Computed properties of PtCu4 (R-3m)

The starting structure is that of Cu (Fm-3m), with 1/5 of the Cu replaced by Pt in one ordered arrangement.

We optimised the atoms and lattice with plane-wave LDA, keeping the symmetry. For comparison we relaxed it with the machine-learned potential PET-OMat-S.

Computing times, on virtual CPUs of a shared Intel Xeon (Granite Rapids) server
Method | k-points | One run
LDA | 15×15×15 | 86 s on 2 CPUs
PET-OMat-S | n/a | under 1 s on 1 CPU
One run is the wall time to compute the 5-atom cell from scratch, at fixed geometry with those k-points, plus any analysis of its bands, orbitals and charges, which differs between methods.

The density of states is a broadened average over interpolated bands, and can be 20% or more from the value at the Fermi level itself.

Trigonal, R-3m (No. 166, hexagonal axes), with a = 2.594 Å, c = 30.734 Å
Cu 6c (0, 0, 0.3012), 6c (0, 0, 0.0958)
Pt 3b (0, 0, 1/2)

At 0 K, LDA finds no imaginary vibration at the zone centre.

Property | LDA | PET-OMat-S
Formation energy (eV/atom) | −0.027 | −0.048
Volume per atom (Å³) | 11.94 | 12.82
Bulk modulus (GPa) | 211 | 160
Density of states at E_F (states/eV per atom) | 0.32 | n/a
Shear modulus (GPa) | 82 | 61
Highest phonon at Γ (cm⁻¹) | 268 | 246

It has no band gap in LDA, and the states at the Fermi level are mainly Cu d and Pt d.